Computed properties of Pt5NiAs (P4/mmm)

The starting structure is a calculated one from the Alexandria database (agm002167895).

Method
The geometry is from r2SCAN (our DFT code, 500 eV cutoff) under symmetry constraints. Single-point runs followed with the hybrid HSE06 (our DFT code). Values from PBEsol (our DFT code) follow a separate relaxation.

Computing times, on virtual CPUs of a shared AMD EPYC server
Method | k-points | One run
r2SCAN (our DFT code) | 6×6×6 | 1.9 min on 2 CPUs
r2SCAN (VASP) | 6×6×6 | not given
PBEsol (our DFT code) | 6×6×6 | 1.9 min on 1 CPU
r2SCAN+rVV10 (our DFT code) | 6×6×6 | 63 s on 2 CPUs
HSE06 (our DFT code) | 6×6×6 | 2.9 min on 16 CPUs
HSE12s (our DFT code) | 6×6×6 | 2.8 min on 16 CPUs
PBEsol+DMFT (w2dynamics) | 10×10×6 | not given
One run is the wall time to compute the 14-atom cell from scratch, at fixed geometry with those k-points, plus any analysis of its bands, orbitals and charges, which differs between methods. DMFT's k-points and times are for primitive cells, which can have fewer atoms, and one run covers its bands and all the iterations of its loop.

r2SCAN tends to overstate a metal's moments. HSE06 tends to make a metal's bands too wide and its moments too large, so a GGA is often nearer to measurement. The density of states is a broadened average over interpolated bands, and can be 20% or more from the value at the Fermi level itself. Bulk Pt5NiAs was computed with one antiparallel order, which can lower its symmetry. At its relaxed geometry under PBEsol, the parallel order ends within 15 meV per magnetic atom, so the true order is left open. That test may not hold for r2SCAN, which finds much larger moments.

Structure
The crystal is tetragonal (P4/mmm). Its 14-atom cell in extended XYZ format, in Å:
14
Lattice="-3.8839 -3.8839 0 -3.8839 3.8839 0 -3.8839 0 -7.1803" pbc="T T T"
Ni 0 0 0
Ni -3.884 0 0
As -5.826 -1.942 -3.59
As -5.826 1.942 -3.59
Pt -1.942 -1.942 0
Pt -7.768 -1.942 -5.232
Pt -3.884 1.942 -1.948
Pt -9.71 0 -5.232
Pt -1.942 0 -1.948
Pt -1.942 1.942 0
Pt -7.768 1.942 -5.232
Pt -3.884 -1.942 -1.948
Pt -5.826 0 -5.232
Pt -5.826 0 -1.948

Stability
At 0 K, PBEsol finds no imaginary vibration at the zone centre.

Properties
Formation energy (eV/atom): r2SCAN gives −0.138, PBEsol gives −0.094
Volume per atom (Å³): r2SCAN gives 15.47, PBEsol gives 15.19
Density of states within 0.4 eV of E_F (states/eV per atom): r2SCAN gives 0.83, HSE06 gives 0.36, PBEsol gives 1.05

It has no band gap in r2SCAN, and the states at the Fermi level are mainly Pt d and Ni d. It has none in HSE06 or HSE12s either. Dynamical mean-field theory (PBEsol+DMFT in w2dynamics; U = 8.5 eV and J = 0.93 eV on Ni d; a static U of 2 eV on As p) describes the paramagnet at 600 K. Such results depend on U and J, and some true Mott insulators stay metals. The paramagnet is a Fermi liquid. It has a mass enhancement of 1.5 and no large unscreened d moment.